Relaxed structures: GaAlNAs

In strained GaAlNAs, one Al atom in 9 was replaced by Be or Cd. All runs used one cell of 36 atoms, in which the atoms and the lattice normal to the strained plane relaxed.

GaAlNAs (P3m1), under -1% of biaxial strain in the (0001) plane (on the ordered crystal's own axes), relaxed in PBEsol (our DFT code):
{"group": "P3m1", "cell": {"a": 3.525, "c": 6.01}, "sites": [["Al", "1c", "2/3", "1/3", 0.444], ["As", "1b", "1/3", "2/3", 0.636], ["Ga", "1b", "1/3", "2/3", 0.0411], ["N", "1c", "2/3", "1/3", 0.1308]]}

GaAlNAs (P3m1), under -1% of biaxial strain in the (0001) plane (on the ordered crystal's own axes), relaxed in LDA (CP2K):
{"group": "P3m1", "cell": {"a": 3.525, "c": 5.936}, "sites": [["Al", "1c", "2/3", "1/3", 0.4458], ["As", "1b", "1/3", "2/3", 0.6334], ["Ga", "1b", "1/3", "2/3", 0.041], ["N", "1c", "2/3", "1/3", 0.1319]]}

Be substituting for Al in GaAlNAs (P3m1), under -1% of biaxial strain in the (0001) plane (on the ordered crystal's own axes), 1 in 9, relaxed in PBEsol (our DFT code):
{"group": "R3m", "cell": {"a": 10.576, "c": 17.918}, "sites": [["Al", "3a", 0, 0, 0.0362], ["Al", "3a", 0, 0, 0.3712], ["Al", "18c", 0.003, 0.3348, 0.3708], ["As", "9b", 0.2021, 0.101, 0.7637], ["As", "9b", 0.222, 0.444, 0.1022], ["As", "9b", 0.2221, 0.4441, 0.7682], ["Be", "3a", 0, 0, 0.6975], ["Ga", "9b", 0.2175, 0.1088, 0.5719], ["Ga", "9b", 0.2219, 0.4438, 0.9035], ["Ga", "9b", 0.222, 0.111, 0.9002], ["N", "3a", 0, 0, 0.2664], ["N", "3a", 0, 0, 0.6035], ["N", "3a", 0, 0, 0.9319], ["N", "18c", 0.0011, 0.3338, 0.5992]]}

Cd substituting for Al in GaAlNAs (P3m1), under -1% of biaxial strain in the (0001) plane (on the ordered crystal's own axes), 1 in 9, relaxed in PBEsol (our DFT code):
{"group": "R3m", "cell": {"a": 10.576, "c": 18.282}, "sites": [["Al", "3a", 0, 0, 0.0388], ["Al", "3a", 0, 0, 0.3687], ["Al", "18c", 0.0015, 0.3304, 0.7028], ["As", "9b", 0.2162, 0.4324, 0.4405], ["As", "9b", 0.2214, 0.4428, 0.0979], ["As", "9b", 0.2217, 0.4433, 0.7685], ["Cd", "3a", 0, 0, 0.7025], ["Ga", "9b", 0.2191, 0.1095, 0.5655], ["Ga", "9b", 0.2216, 0.4433, 0.5724], ["Ga", "9b", 0.222, 0.4439, 0.9035], ["N", "3a", 0, 0, 0.2653], ["N", "3a", 0, 0, 0.5843], ["N", "3a", 0, 0, 0.9354], ["N", "18c", 0.003, 0.3354, 0.2665]]}

Cd substituting for Al in GaAlNAs (P3m1), under -1% of biaxial strain in the (0001) plane (on the ordered crystal's own axes), 1 in 9, relaxed in LDA (CP2K):
{"group": "R3m", "cell": {"a": 10.576, "c": 18.065}, "sites": [["Al", "3a", 0, 0, 0.0392], ["Al", "3a", 0, 0, 0.3694], ["Al", "18c", 0.0018, 0.3312, 0.7032], ["As", "9b", 0.2151, 0.4302, 0.4397], ["As", "9b", 0.2214, 0.4428, 0.0972], ["As", "9b", 0.2218, 0.4435, 0.7676], ["Cd", "3a", 0, 0, 0.7046], ["Ga", "9b", 0.2188, 0.1094, 0.5655], ["Ga", "9b", 0.2215, 0.4431, 0.5722], ["Ga", "9b", 0.222, 0.444, 0.9033], ["N", "3a", 0, 0, 0.2657], ["N", "3a", 0, 0, 0.5847], ["N", "3a", 0, 0, 0.9355], ["N", "18c", 0.0029, 0.3353, 0.2668]]}
